Relaxed structures: In4AsP3

In In4AsP3, one P atom in 12 was replaced by Si, Ge or Sn. All runs used one cell of 32 atoms, in which the atoms and the lattice relaxed.

Sn substituting for P in In4AsP3 (P-43m), 1 in 12, relaxed in PBE:
{"group": "I-42m", "cell": {"a": 12.105, "c": 12.141}, "sites": [["As", "8i", 0.2487, 0.2487, 0.4998], ["In", "8i", 0.122, 0.122, 0.3735], ["In", "8i", 0.1296, 0.1296, 0.863], ["In", "16j", 0.1208, 0.3763, 0.1254], ["P", "2b", 0, 0, 0.5], ["P", "4c", 0, 0.5, 0], ["P", "16j", 0.0001, 0.2531, 0.7461], ["Sn", "2a", 0, 0, 0]]}
